Relaxed structures: LaBiTe

In LaBiTe, every La atom was replaced by Y, Ce or Nd. Each began in the structure of LaBiTe, and the atoms and the lattice relaxed within its symmetry.

LaBiTe (P4/nmm), relaxed in rVV10 (Quantum ESPRESSO):
{"group": "P4/nmm", "origin": 2, "cell": {"a": 4.556, "c": 9.752}, "sites": [["Bi", "2a", 0.25, 0.75, 0], ["La", "2c", 0.25, 0.25, 0.7141], ["Te", "2c", 0.25, 0.25, 0.3702]]}

LaBiTe (P4/nmm), relaxed in r2SCAN (VASP):
{"group": "P4/nmm", "origin": 2, "cell": {"a": 4.508, "c": 9.745}, "sites": [["Bi", "2a", 0.25, 0.75, 0], ["La", "2c", 0.25, 0.25, 0.7139], ["Te", "2c", 0.25, 0.25, 0.3711]]}

LaBiTe (P4/nmm), relaxed in r2SCANh (VASP):
{"group": "P4/nmm", "origin": 2, "cell": {"a": 4.48, "c": 9.808}, "sites": [["Bi", "2a", 0.25, 0.75, 0], ["La", "2c", 0.25, 0.25, 0.7132], ["Te", "2c", 0.25, 0.25, 0.373]]}

LaBiTe (P4/nmm), relaxed in vdW-DF-cx (SIESTA):
{"group": "P4/nmm", "origin": 2, "cell": {"a": 4.487, "c": 9.532}, "sites": [["Bi", "2a", 0.25, 0.75, 0], ["La", "2c", 0.25, 0.25, 0.7146], ["Te", "2c", 0.25, 0.25, 0.3691]]}

YBiTe (P4/nmm), relaxed in rVV10 (Quantum ESPRESSO):
{"group": "P4/nmm", "origin": 2, "cell": {"a": 4.427, "c": 9.396}, "sites": [["Bi", "2a", 0.25, 0.75, 0], ["Te", "2c", 0.25, 0.25, 0.3754], ["Y", "2c", 0.25, 0.25, 0.7152]]}

YBiTe (P4/nmm), relaxed in r2SCAN (VASP):
{"group": "P4/nmm", "origin": 2, "cell": {"a": 4.383, "c": 9.362}, "sites": [["Bi", "2a", 0.25, 0.75, 0], ["Te", "2c", 0.25, 0.25, 0.3755], ["Y", "2c", 0.25, 0.25, 0.7148]]}

YBiTe (P4/nmm), relaxed in r2SCANh (VASP):
{"group": "P4/nmm", "origin": 2, "cell": {"a": 4.36, "c": 9.361}, "sites": [["Bi", "2a", 0.25, 0.75, 0], ["Te", "2c", 0.25, 0.25, 0.3763], ["Y", "2c", 0.25, 0.25, 0.7141]]}

YBiTe (P4/nmm), relaxed in vdW-DF-cx (SIESTA):
{"group": "P4/nmm", "origin": 2, "cell": {"a": 4.36, "c": 9.209}, "sites": [["Bi", "2a", 0.25, 0.75, 0], ["Te", "2c", 0.25, 0.25, 0.375], ["Y", "2c", 0.25, 0.25, 0.7161]]}

CeBiTe (P4/nmm), spin-polarized, relaxed in r2SCAN (VASP):
{"group": "P4/nmm", "origin": 2, "cell": {"a": 4.472, "c": 9.559}, "sites": [["Bi", "2a", 0.25, 0.75, 0], ["Ce", "2c", 0.25, 0.25, 0.7155], ["Te", "2c", 0.25, 0.25, 0.37]]}

NdBiTe (P4/nmm), spin-polarized, relaxed in r2SCAN (VASP):
{"group": "P4/nmm", "origin": 2, "cell": {"a": 4.466, "c": 9.52}, "sites": [["Bi", "2a", 0.25, 0.75, 0], ["Nd", "2c", 0.25, 0.25, 0.711], ["Te", "2c", 0.25, 0.25, 0.3688]]}

CeBiTe (P4/nmm), held on the lattice of LaBiTe, spin-polarized, relaxed in PBEsol (VASP):
{"group": "P4/nmm", "origin": 2, "cell": {"a": 4.456, "c": 9.486}, "sites": [["Bi", "2a", 0.25, 0.75, 0], ["Ce", "2c", 0.25, 0.25, 0.716], ["Te", "2c", 0.25, 0.25, 0.368]]}

CeBiTe (P4/nmm), held on the lattice of LaBiTe, spin-polarized, relaxed in r2SCAN (VASP):
{"group": "P4/nmm", "origin": 2, "cell": {"a": 4.508, "c": 9.729}, "sites": [["Bi", "2a", 0.25, 0.75, 0], ["Ce", "2c", 0.25, 0.25, 0.715], ["Te", "2c", 0.25, 0.25, 0.3706]]}
